Relaxed structures: CaScNi2Al4

Films of CaScNi2Al4 with (010) faces were cut to different thicknesses. Each has the bulk's composition, and bare surfaces. Indices refer to the conventional cell of the ordered crystal (Amm2). The in-plane lattice was held at the bulk's, and all atoms relaxed.

The (010) surface of CaScNi2Al4 (Amm2), 4.0 Å film, relaxed in r2SCAN:
16
Lattice="6.8883 0 0 0 9.8025 0 0 0 14.9997" pbc="T T F"
Ca 0 4.916 6.121
Al 1.32 1.935 6.546
Al 5.568 1.935 6.546
Ni 3.444 3.196 6.512
Ni 0 7.768 6.656
Sc 3.444 6.261 6.784
Al 2.057 8.985 6.76
Al 4.831 8.985 6.76
Sc 3.444 1.359 8.215
Al 2.057 4.084 8.24
Al 4.831 4.084 8.24
Ni 0 2.867 8.344
Al 1.32 6.836 8.454
Al 5.568 6.836 8.454
Ni 3.444 8.098 8.487
Ca 0 0.015 8.879

The (010) surface of CaScNi2Al4 (Amm2), 4.0 Å film, relaxed in PBEsol:
16
Lattice="6.8698 0 0 0 9.6723 0 0 0 14.9997" pbc="T T F"
Ca 0 4.862 6.172
Al 1.33 1.905 6.502
Al 5.54 1.905 6.502
Ni 3.435 3.184 6.534
Ni 0 7.657 6.701
Al 2.05 8.863 6.708
Al 4.82 8.863 6.708
Sc 3.435 6.158 6.812
Sc 3.435 1.322 8.188
Ni 0 2.821 8.299
Al 2.05 4.027 8.292
Al 4.82 4.027 8.292
Al 1.33 6.741 8.498
Al 5.54 6.741 8.498
Ni 3.435 8.02 8.466
Ca 0 0.026 8.828

The (010) surface of CaScNi2Al4 (Amm2), 6.0 Å film, relaxed in r2SCAN:
24
Lattice="6.8883 0 0 0 9.8025 0 0 0 16.9995" pbc="T T F"
Ca 0 4.916 6.194
Al 2.091 8.86 6.492
Al 4.798 8.86 6.492
Al 1.411 2.049 6.623
Al 5.477 2.049 6.623
Ni 0 7.672 6.621
Ni 3.444 3.36 6.673
Sc 3.444 6.162 6.771
Sc 3.444 1.195 8.5
Ni 0 2.756 8.5
Al 2.053 4.1 8.5
Al 4.835 4.1 8.5
Al 1.338 6.951 8.5
Al 5.551 6.951 8.5
Ni 3.444 8.281 8.5
Ca 0 9.756 8.5
Sc 3.444 6.162 10.228
Ni 3.444 3.36 10.327
Al 1.411 2.049 10.376
Al 5.477 2.049 10.376
Ni 0 7.672 10.378
Al 2.091 8.86 10.508
Al 4.798 8.86 10.508
Ca 0 4.916 10.806

The (010) surface of CaScNi2Al4 (Amm2), 6.0 Å film, relaxed in PBEsol:
24
Lattice="6.8698 0 0 0 9.6723 0 0 0 16.9995" pbc="T T F"
Ca 0 4.843 6.195
Al 2.082 8.775 6.497
Al 4.788 8.775 6.497
Al 1.404 1.994 6.609
Al 5.466 1.994 6.609
Ni 0 7.571 6.629
Ni 3.435 3.309 6.678
Sc 3.435 6.079 6.768
Sc 3.435 1.219 8.5
Ni 0 2.722 8.5
Al 2.038 4.059 8.5
Al 4.831 4.059 8.5
Al 1.338 6.835 8.5
Al 5.532 6.835 8.5
Ni 3.435 8.166 8.5
Ca 0 9.617 8.5
Sc 3.435 6.079 10.232
Ni 3.435 3.309 10.322
Al 1.404 1.994 10.39
Al 5.466 1.994 10.39
Ni 0 7.571 10.371
Al 2.082 8.775 10.502
Al 4.788 8.775 10.502
Ca 0 4.843 10.804

The (010) surface of CaScNi2Al4 (Amm2), 8.0 Å film, relaxed in r2SCAN:
32
Lattice="6.8883 0 0 0 9.8025 0 0 0 18.9992" pbc="T T F"
Ca 0 4.931 6.202
Al 2.124 8.857 6.531
Al 4.765 8.857 6.531
Al 1.403 2.044 6.557
Al 5.486 2.044 6.557
Ni 3.444 3.348 6.568
Ni 0 7.707 6.642
Sc 3.444 6.148 6.781
Al 2.087 4.011 8.419
Al 4.801 4.011 8.419
Sc 3.444 1.203 8.521
Ni 0 2.706 8.495
Al 1.358 7.007 8.533
Al 5.531 7.007 8.533
Ca 0 9.779 8.495
Ni 3.444 8.3 8.6
Ni 3.444 3.399 10.399
Al 1.358 2.106 10.467
Al 5.531 2.106 10.467
Ca 0 4.877 10.504
Sc 3.444 6.104 10.478
Ni 0 7.607 10.504
Al 2.087 8.913 10.58
Al 4.801 8.913 10.58
Sc 3.444 1.247 12.218
Ni 0 2.806 12.357
Al 1.403 6.945 12.442
Al 5.486 6.945 12.442
Ni 3.444 8.249 12.431
Al 2.124 3.956 12.468
Al 4.765 3.956 12.468
Ca 0 0.03 12.797

The (010) surface of CaScNi2Al4 (Amm2), 8.0 Å film, relaxed in PBEsol:
32
Lattice="6.8698 0 0 0 9.6723 0 0 0 18.9992" pbc="T T F"
Ca 0 4.862 6.218
Al 2.11 8.763 6.532
Al 4.759 8.763 6.532
Al 1.403 1.996 6.566
Al 5.466 1.996 6.566
Ni 3.435 3.307 6.596
Ni 0 7.595 6.651
Sc 3.435 6.071 6.775
Al 2.073 3.99 8.439
Al 4.797 3.99 8.439
Sc 3.435 1.206 8.516
Ni 0 2.674 8.497
Al 1.358 6.881 8.537
Al 5.512 6.881 8.537
Ca 0 9.633 8.487
Ni 3.435 8.186 8.591
Ni 3.435 3.35 10.408
Al 1.358 2.045 10.462
Al 5.512 2.045 10.462
Ca 0 4.797 10.512
Sc 3.435 6.042 10.483
Ni 0 7.51 10.502
Al 2.073 8.826 10.56
Al 4.797 8.826 10.56
Sc 3.435 1.235 12.225
Ni 0 2.759 12.348
Al 1.403 6.832 12.433
Al 5.466 6.832 12.433
Ni 3.435 8.143 12.403
Al 2.11 3.926 12.467
Al 4.759 3.926 12.467
Ca 0 0.026 12.781

The (010) surface of CaScNi2Al4 (Amm2), 10.0 Å film, relaxed in r2SCAN:
40
Lattice="6.8883 0 0 0 9.8025 0 0 0 20.999" pbc="T T F"
Ca 0 4.926 6.211
Al 2.115 8.842 6.52
Al 4.774 8.842 6.52
Al 1.392 2.06 6.559
Al 5.496 2.06 6.559
Ni 3.444 3.339 6.582
Ni 0 7.706 6.602
Sc 3.444 6.108 6.766
Sc 3.444 1.205 8.508
Ni 0 2.728 8.52
Al 2.101 4.002 8.46
Al 4.788 4.002 8.46
Al 1.356 7.003 8.508
Al 5.532 7.003 8.508
Ni 3.444 8.306 8.545
Ca 0 9.797 8.491
Al 1.386 2.15 10.499
Al 5.502 2.15 10.499
Ni 3.444 3.432 10.499
Ca 0 4.89 10.499
Sc 3.444 6.09 10.499
Ni 0 7.588 10.499
Al 2.123 8.873 10.499
Al 4.765 8.873 10.499
Sc 3.444 1.205 12.491
Ni 0 2.728 12.479
Al 2.101 4.002 12.539
Al 4.788 4.002 12.539
Al 1.356 7.003 12.491
Al 5.532 7.003 12.491
Ni 3.444 8.306 12.454
Ca 0 9.797 12.508
Sc 3.444 6.108 14.233
Al 1.392 2.06 14.44
Al 5.496 2.06 14.44
Ni 3.444 3.339 14.417
Ni 0 7.706 14.397
Al 2.115 8.842 14.479
Al 4.774 8.842 14.479
Ca 0 4.926 14.788

The (010) surface of CaScNi2Al4 (Amm2), 10.0 Å film, relaxed in PBEsol:
40
Lattice="6.8698 0 0 0 9.6723 0 0 0 20.999" pbc="T T F"
Ca 0 4.854 6.226
Al 2.104 8.757 6.532
Al 4.765 8.757 6.532
Al 1.392 2.008 6.57
Al 5.478 2.008 6.57
Ni 3.435 3.301 6.605
Ni 0 7.599 6.62
Sc 3.435 6.037 6.755
Sc 3.435 1.206 8.51
Ni 0 2.692 8.526
Al 2.088 3.98 8.474
Al 4.782 3.98 8.474
Al 1.357 6.878 8.517
Al 5.513 6.878 8.517
Ca 0 9.649 8.497
Ni 3.435 8.187 8.552
Al 1.388 2.079 10.499
Al 5.482 2.079 10.499
Ni 3.435 3.383 10.499
Ca 0 4.805 10.499
Sc 3.435 6.027 10.499
Ni 0 7.484 10.499
Al 2.11 8.793 10.499
Al 4.76 8.793 10.499
Ni 3.435 8.187 12.447
Sc 3.435 1.206 12.489
Ni 0 2.692 12.473
Al 2.088 3.98 12.525
Al 4.782 3.98 12.525
Al 1.357 6.878 12.482
Al 5.513 6.878 12.482
Ca 0 9.649 12.502
Sc 3.435 6.037 14.244
Al 1.392 2.008 14.429
Al 5.478 2.008 14.429
Ni 3.435 3.301 14.394
Ni 0 7.599 14.379
Al 2.104 8.757 14.467
Al 4.765 8.757 14.467
Ca 0 4.854 14.773
